Relaxed structures: BiFeO3

In BiFeO3, one Fe atom in 8 was replaced by Be, B or Sc. All runs used one cell of 40 atoms, in which the atoms and the lattice relaxed.

Be substituting for Fe in BiFeO3 (R3c), 1 in 8, spin-polarized, relaxed in r2SCAN:
{"group": "R3", "cell": {"a": 11.045, "c": 14.111}, "sites": [["Be", "3a", 0, 0, 0.7219], ["Bi", "3a", 0, 0, 0.4958], ["Bi", "3a", 0, 0, 0.9923], ["Bi", "9b", 0.006, 0.4995, 0.0008], ["Bi", "9b", 0.0211, 0.5134, 0.4988], ["Fe", "3a", 0, 0, 0.2759], ["Fe", "9b", 0.004, 0.5005, 0.7821], ["Fe", "9b", 0.0067, 0.5061, 0.2831], ["O", "9b", 0.0466, 0.175, 0.2165], ["O", "9b", 0.0511, 0.8903, 0.7103], ["O", "9b", 0.0554, 0.377, 0.7169], ["O", "9b", 0.0568, 0.6799, 0.2186], ["O", "9b", 0.1117, 0.6801, 0.7212], ["O", "9b", 0.1177, 0.4444, 0.2165], ["O", "9b", 0.1598, 0.1089, 0.3827], ["O", "9b", 0.1698, 0.0696, 0.8884]]}

Be substituting for Fe in BiFeO3 (R3c), 1 in 8, spin-polarized, relaxed in PBEsol:
{"group": "R3", "cell": {"a": 10.971, "c": 13.886}, "sites": [["Be", "3a", 0, 0, 0.7236], ["Bi", "3a", 0, 0, 0.4994], ["Bi", "3a", 0, 0, 0.9964], ["Bi", "9b", 0.0052, 0.5003, 0.0047], ["Bi", "9b", 0.0194, 0.5111, 0.5027], ["Fe", "3a", 0, 0, 0.2745], ["Fe", "9b", 0.0042, 0.5009, 0.7816], ["Fe", "9b", 0.006, 0.5055, 0.2821], ["O", "9b", 0.0425, 0.1746, 0.215], ["O", "9b", 0.0466, 0.8855, 0.7093], ["O", "9b", 0.0524, 0.3745, 0.7166], ["O", "9b", 0.0539, 0.6801, 0.2172], ["O", "9b", 0.1171, 0.6793, 0.7196], ["O", "9b", 0.121, 0.4478, 0.2161], ["O", "9b", 0.1608, 0.1116, 0.3817], ["O", "9b", 0.1707, 0.0652, 0.8867]]}

B substituting for Fe in BiFeO3 (R3c), 1 in 8, spin-polarized, relaxed in r2SCAN:
{"group": "R3", "cell": {"a": 11.069, "c": 14.156}, "sites": [["B", "3a", 0, 0, 0.716], ["Bi", "3a", 0, 0, 0.4951], ["Bi", "3a", 0, 0, 0.985], ["Bi", "9b", 0.0003, 0.4989, 0.0013], ["Bi", "9b", 0.0086, 0.4984, 0.5027], ["Fe", "3a", 0, 0, 0.277], ["Fe", "9b", 0.001, 0.5032, 0.7818], ["Fe", "9b", 0.005, 0.5054, 0.2819], ["O", "9b", 0.0367, 0.8967, 0.7116], ["O", "9b", 0.0448, 0.1744, 0.2147], ["O", "9b", 0.0517, 0.3709, 0.7209], ["O", "9b", 0.0597, 0.6792, 0.2174], ["O", "9b", 0.1055, 0.6823, 0.7189], ["O", "9b", 0.1214, 0.4457, 0.2193], ["O", "9b", 0.1601, 0.1055, 0.3807], ["O", "9b", 0.1687, 0.0508, 0.8889]]}

B substituting for Fe in BiFeO3 (R3c), 1 in 8, spin-polarized, relaxed in PBEsol:
{"group": "R3", "cell": {"a": 10.999, "c": 13.999}, "sites": [["B", "3a", 0, 0, 0.7185], ["Bi", "3a", 0, 0, 0.4974], ["Bi", "3a", 0, 0, 0.9918], ["Bi", "9b", 0.0035, 0.5005, 0.0031], ["Bi", "9b", 0.011, 0.5032, 0.5048], ["Fe", "3a", 0, 0, 0.2742], ["Fe", "9b", 0.0014, 0.5015, 0.7806], ["Fe", "9b", 0.0041, 0.5045, 0.2812], ["O", "9b", 0.0312, 0.8917, 0.7138], ["O", "9b", 0.0436, 0.1747, 0.2124], ["O", "9b", 0.0492, 0.3666, 0.7205], ["O", "9b", 0.0573, 0.6773, 0.2153], ["O", "9b", 0.1082, 0.6803, 0.7169], ["O", "9b", 0.1247, 0.4493, 0.2194], ["O", "9b", 0.1614, 0.1044, 0.379], ["O", "9b", 0.167, 0.0464, 0.8902]]}

Sc substituting for Fe in BiFeO3 (R3c), 1 in 8, spin-polarized, relaxed in r2SCAN:
{"group": "R3", "cell": {"a": 11.204, "c": 13.955}, "sites": [["Bi", "3a", 0, 0, 0.0029], ["Bi", "3a", 0, 0, 0.4982], ["Bi", "9b", 0.0011, 0.5021, 0.9984], ["Bi", "9b", 0.1675, 0.8298, 0.8327], ["Fe", "3a", 0, 0, 0.2782], ["Fe", "9b", 0.1657, 0.3338, 0.1113], ["Fe", "9b", 0.1659, 0.3334, 0.6118], ["O", "9b", 0.0542, 0.378, 0.7167], ["O", "9b", 0.0543, 0.6747, 0.2145], ["O", "9b", 0.0544, 0.8721, 0.7141], ["O", "9b", 0.0563, 0.1748, 0.2146], ["O", "9b", 0.122, 0.4452, 0.2161], ["O", "9b", 0.122, 0.673, 0.7152], ["O", "9b", 0.1579, 0.1101, 0.3815], ["O", "9b", 0.1587, 0.0422, 0.8846], ["Sc", "3a", 0, 0, 0.7802]]}

Sc substituting for Fe in BiFeO3 (R3c), 1 in 8, spin-polarized, relaxed in PBEsol:
{"group": "R3", "cell": {"a": 11.138, "c": 13.762}, "sites": [["Bi", "3a", 0, 0, 0.0072], ["Bi", "3a", 0, 0, 0.5015], ["Bi", "9b", 0.0016, 0.5026, 0.0018], ["Bi", "9b", 0.1668, 0.8293, 0.8364], ["Fe", "3a", 0, 0, 0.277], ["Fe", "9b", 0.1653, 0.3338, 0.1105], ["Fe", "9b", 0.1656, 0.3337, 0.611], ["O", "9b", 0.0505, 0.8687, 0.7133], ["O", "9b", 0.0508, 0.3747, 0.7161], ["O", "9b", 0.0513, 0.6739, 0.2133], ["O", "9b", 0.0534, 0.1744, 0.2132], ["O", "9b", 0.1242, 0.6724, 0.7142], ["O", "9b", 0.1252, 0.4485, 0.2153], ["O", "9b", 0.1586, 0.1129, 0.3802], ["O", "9b", 0.1588, 0.0385, 0.884], ["Sc", "3a", 0, 0, 0.7801]]}
